Cubic Ti6GeSb from first principles

Ti6GeSb was built from Nb3Ge (Pm-3n) by making a 1 + 1 superlattice of Ge and Sb (001) planes, then replacing Nb by Ti.

Method
The geometry is from r2SCAN (our DFT code, 500 eV cutoff) under symmetry constraints. Single-point runs followed with the hybrid HSE06 (our DFT code) and RPA@r2SCAN (VASP). Values from PBEsol (our DFT code) follow a separate relaxation.

Computing times, on virtual CPUs of a shared AMD EPYC server
Method | k-points | One run
r2SCAN (our DFT code) | 7×7×7 | 21 s on 1 CPU
r2SCAN (VASP) | 7×7×7 | not given
PBEsol (our DFT code) | 7×7×7 | 14 s on 1 CPU
OFR2 (VASP) | 7×7×7 | not given
HSE06 (our DFT code) | 6×6×6 | 40 s on 4 CPUs
RPA@r2SCAN (VASP) | n/a | not given
PBEsol+DMFT (w2dynamics) | 8×8×8 | not given
One run is the wall time to compute the 8-atom cell from scratch, at fixed geometry with those k-points, plus any analysis of its bands, orbitals and charges, which differs between methods. The RPA's time for a cell covers about twenty starts of its program, on the primitive cell and several k-meshes, which count as one run. DMFT's k-points and times are for primitive cells, which can have fewer atoms, and one run covers its bands and all the iterations of its loop.

The RPA's numerical error is about 5 meV per atom in a crystal with a clear gap and 15 in one without, or at times three times that, so it doesn't resolve smaller differences. HSE06 tends to make a metal's bands too wide and its moments too large, so a GGA is often nearer to measurement. The density of states is a broadened average over interpolated bands, and can be 20% or more from the value at the Fermi level itself.

Structure
data_Ti6GeSb
_symmetry_space_group_name_H-M 'Pm-3'
_symmetry_Int_Tables_number 200
_cell_length_a 5.118
_cell_length_b 5.118
_cell_length_c 5.118
_cell_angle_alpha 90
_cell_angle_beta 90
_cell_angle_gamma 90
loop_
_atom_site_label
_atom_site_fract_x
_atom_site_fract_y
_atom_site_fract_z
Sb1 0 0 0
Ge1 0.5 0.5 0.5
Ti1 0 0.5 0.2553

Properties
Property | Method and value
Formation energy (eV/atom) | r2SCAN gives −0.426, PBEsol gives −0.448, RPA@r2SCAN gives −0.380
Volume per atom (Å³) | r2SCAN gives 16.76, PBEsol gives 16.29
Bulk modulus (GPa) | PBEsol gives 131
Density of states at E_F (states/eV per atom) | r2SCAN gives 1.48, HSE06 gives 1.17, PBEsol gives 1.54
Shear modulus (GPa) | PBEsol gives 47
Debye temperature from elasticity (K) | PBEsol gives 365

It has no band gap in r2SCAN, and the states at the Fermi level are mainly Ti d. It has none in HSE06 either. Dynamical mean-field theory (PBEsol+DMFT in w2dynamics; U = 3.7 eV and J = 0.57 eV on Ti d; a static U of 2 eV on Sb p) describes the paramagnet at 600 K. Such results depend on U and J, and some true Mott insulators stay metals. The paramagnet is a Fermi liquid. It has a mass enhancement of 1.3 and no large unscreened d moment.

Stability
At 0 K, PBEsol finds no imaginary vibration at the zone centre.